Triclinic MnFe2NiO6 from first principles

The starting structure is that of MnVO3 (P21/m), with the Mn on one of its sites replaced by Ni, and V replaced by Fe.

VASP relaxed the atoms and the lattice in PBE+U, with PBE PAW potentials (O, Mn_pv, Fe_pv, Ni_pv), a 520 eV cutoff, Gaussian smearing of 0.05 eV, U = 3.9 eV on Mn d, U = 5.3 eV on Fe d, U = 6.2 eV on Ni d and 5×3×4 k-points along the computed cell's own vectors. r2SCAN was run once at that geometry, with no U, from the same starting spins. The spins are collinear and spin–orbit coupling is left out, so no moment has an orbital part. An atom's moment is the part within a sphere round it, so the atoms' moments needn't add up to the cell's. In a test, such moments on V to Ni lay typically 0.2 to 0.4 μB from measured ordered moments. In a test, a search of spin orders like the one below ended with antiparallel spins for three in four known antiferromagnets, and with parallel ones for seven in eight ferromagnets.

Computing times, on virtual CPUs of a shared Intel Xeon server
Method | k-points | Work | Runs | Total CPU time
PBE+U (VASP) | 5×3×4 | 1 cell of 20 atoms, relaxed | 52 | 42 h
r2SCAN (VASP) | 5×3×4 | 1 cell of 20 atoms, fixed geometry | 1 | 74 min
A total includes any relaxation, mostly from another method's geometry, and further runs for band edges, spin states, other properties or references, whose cells and meshes can differ.

A machine-learned potential finds that the relaxed structure, once disturbed, distorts and gains about 42 meV per atom or more. The PBE+U formation energy is against the pure elements, each relaxed by the same method but with no U on Mn, Fe or Ni. It includes the fitted corrections of Wang et al. (2021) that the Materials Project uses: −0.687 eV for each O, −1.668 eV for each Mn, −2.256 eV for each Fe and −2.541 eV for each Ni. In a test on known compounds, such values lay typically 0.05 eV per atom from measured enthalpies, and over 0.18 in one case of ten. It doesn't show whether the crystal is stable against other compounds.

The crystal is triclinic (P-1). Its 20-atom cell in JSON:
{"lattice_angstrom": [[5.0945, -0.0427, 0.1233], [-0.0648, 7.6326, 0.1753], [0.1122, 0.1191, 5.2852]], "species": ["O", "O", "O", "O", "O", "O", "O", "O", "O", "O", "O", "O", "Mn", "Mn", "Fe", "Fe", "Fe", "Fe", "Ni", "Ni"], "fractional": [[0.866, 0.7611, 0.892], [0.6702, 0.7383, 0.4209], [0.134, 0.2389, 0.108], [0.3298, 0.2617, 0.5791], [0.3361, 0.9626, 0.8273], [0.1635, 0.543, 0.3191], [0.7074, 0.3949, 0.2174], [0.818, 0.1176, 0.6608], [0.6639, 0.0374, 0.1727], [0.8365, 0.457, 0.6809], [0.2926, 0.6051, 0.7826], [0.182, 0.8824, 0.3392], [0.0043, 0.7013, 0.5572], [0.9957, 0.2987, 0.4428], [0.5, 0.0, 0.5], [0.0, 0.5, 0.0], [0.5, 0.5, 0.5], [0.0, 0.0, 0.0], [0.5053, 0.798, 0.0602], [0.4947, 0.202, 0.9398]]}

Spin moments in μB, in the same order of atoms:
PBE+U: −0.08 −0.09 −0.08 −0.09 −0.07 −0.10 −0.05 −0.09 −0.07 −0.10 −0.05 −0.09 3.24 3.24 4.24 4.23 −4.23 −4.24 −1.76 −1.76
r2SCAN: −0.07 −0.06 −0.07 −0.06 −0.12 −0.05 −0.03 −0.05 −0.12 −0.05 −0.03 −0.05 2.97 2.97 3.99 3.99 −4.00 −4.00 −1.62 −1.62

Net spin moment of the 20-atom cell: PBE+U gives 2.00 μB, r2SCAN gives 1.99 μB
Formation energy: PBE+U gives −1.510 eV/atom
Volume: PBE+U gives 10.26 Å³ per atom

In PBE+U the state given has antiparallel spins that don't cancel, and a gap at the computed k-points. Its spins started with sizes of 5 μB on Mn, 5 μB on Fe and 1 μB on Ni. The crystal was first relaxed from a start with parallel spins, and two other patterns of signs were then tried at that geometry. The lower lay 43 meV per atom of Fe, Mn or Ni below the first state, so it was relaxed in its turn and is the one given. The first had parallel spins, with a net moment of 30.00 μB for this cell. An order that wasn't tried may lie lower. The relaxation kept the symmetry of the atoms and their starting spins. Any distortions of under 0.02 Å were then averaged out. The crystal started in the space group P21/m and ended in P-1. That change may belong to this one state at 0 K, and need not be seen in a sample.